Relaxed structures: Mg2NiCu3

In Mg2NiCu3, every Ni atom was replaced by Fe, Pd or Au. Each began in the structure of Mg2NiCu3, and the atoms and the lattice relaxed within its symmetry.

Mg2NiCu3 (R-3m), relaxed in PBEsol (VASP):
{"group": "R-3m", "cell": {"a": 4.844, "c": 12.06}, "sites": [["Cu", "9d", 0, 0.5, 0.5], ["Mg", "6c", 0, 0, 0.373], ["Ni", "3a", 0, 0, 0]]}

Mg2NiCu3 (R-3m), relaxed in optB88-vdW (SIESTA):
{"group": "R-3m", "cell": {"a": 4.886, "c": 12.168}, "sites": [["Cu", "9d", 0, 0.5, 0.5], ["Mg", "6c", 0, 0, 0.3734], ["Ni", "3a", 0, 0, 0]]}

Mg2FeCu3 (R-3m), spin-polarized, not the ground state, relaxed in PBEsol (VASP):
{"group": "R-3m", "cell": {"a": 4.937, "c": 11.965}, "sites": [["Cu", "9d", 0, 0.5, 0.5], ["Fe", "3a", 0, 0, 0], ["Mg", "6c", 0, 0, 0.3735]]}

Mg2PdCu3 (R-3m), relaxed in PBEsol (VASP):
{"group": "R-3m", "cell": {"a": 4.857, "c": 12.822}, "sites": [["Cu", "9d", 0, 0.5, 0.5], ["Mg", "6c", 0, 0, 0.3752], ["Pd", "3a", 0, 0, 0]]}

Mg2AuCu3 (R-3m), relaxed in r2SCAN (VASP):
{"group": "R-3m", "cell": {"a": 4.929, "c": 12.981}, "sites": [["Au", "3a", 0, 0, 0], ["Cu", "9d", 0, 0.5, 0.5], ["Mg", "6c", 0, 0, 0.3783]]}

Mg2AuCu3 (R-3m), relaxed in PBEsol (VASP):
{"group": "R-3m", "cell": {"a": 4.925, "c": 12.879}, "sites": [["Au", "3a", 0, 0, 0], ["Cu", "9d", 0, 0.5, 0.5], ["Mg", "6c", 0, 0, 0.3777]]}

Mg2AuCu3 (R-3m), relaxed in optB88-vdW (SIESTA):
{"group": "R-3m", "cell": {"a": 4.962, "c": 13.116}, "sites": [["Au", "3a", 0, 0, 0], ["Cu", "9d", 0, 0.5, 0.5], ["Mg", "6c", 0, 0, 0.3782]]}

Mg2PdCu3 (R-3m), held on the lattice of Mg2NiCu3, relaxed in r2SCAN (VASP):
{"group": "R-3m", "cell": {"a": 4.853, "c": 12.094}, "sites": [["Cu", "9d", 0, 0.5, 0.5], ["Mg", "6c", 0, 0, 0.3736], ["Pd", "3a", 0, 0, 0]]}

Mg2PdCu3 (R-3m), held on the lattice of Mg2NiCu3, relaxed in PBEsol (VASP):
{"group": "R-3m", "cell": {"a": 4.844, "c": 12.06}, "sites": [["Cu", "9d", 0, 0.5, 0.5], ["Mg", "6c", 0, 0, 0.3736], ["Pd", "3a", 0, 0, 0]]}
